Computed properties of LiAsSe2 (Cm)

The starting structure is Materials Project mp-1078724.

VASP relaxed the cell in LDA, with PBE PAW potentials (Li_sv, As, Se), a 520 eV cutoff, Gaussian smearing of 0.02 eV. That geometry also served for the hybrid HSE06@PBE (GPAW). A copy was also relaxed with the machine-learned potential MACE-MPA-0+D3(BJ).

Computing times, on virtual CPUs of a shared server
Method | k-points | One run
LDA (VASP) | 8×8×5 | not given
HSE06@PBE (GPAW) | 4×4×3 | 46 s on 1 CPU
MACE-MPA-0+D3(BJ) | n/a | under 1 s on 1 CPU
One run is the wall time to compute the 4-atom cell from scratch, at fixed geometry with those k-points, plus any analysis of its bands, orbitals and charges, which differs between methods.

A machine-learned potential finds that this structure, once disturbed, distorts and gains at least 7 meV per atom. The HSE06@PBE k-mesh misses a band edge, which was reached by a step of 0.35 eV along the LDA bands. In LDA, the conduction edge lies off the points of symmetry and was only roughly located, which at times puts the electron mass 10% or more off.

data_LiAsSe2
_symmetry_space_group_name_H-M 'Cm'
_symmetry_Int_Tables_number 8
_cell_length_a 5.388
_cell_length_b 5.322
_cell_length_c 5.551
_cell_angle_alpha 90
_cell_angle_beta 92.93
_cell_angle_gamma 90
loop_
_atom_site_label
_atom_site_fract_x
_atom_site_fract_y
_atom_site_fract_z
Li1 0.7489 0 0.0032
As1 0.2056 0 0.5654
Se1 0.7456 0 0.4819
Se2 0.2532 0 0.9867

At 0 K, MACE-MPA-0+D3(BJ) finds it unstable against strain.

Property | LDA | HSE06@PBE | MACE-MPA-0+D3(BJ)
Band gap (eV) | 0.33 | 0.79 | n/a
Formation energy (eV/atom) | −0.576 | n/a | −0.609
Volume per atom (Å³) | 19.87 | n/a | 20.58
Harmonic-mean electron mass (m_e) | 0.074 | n/a | n/a

In LDA the gap is indirect; the valence edge is mainly Se p; the conduction edge is mainly As p and Se p.

A sample of this composition has been made, with a cell that fits Fm-3m (Bera et al., 2010).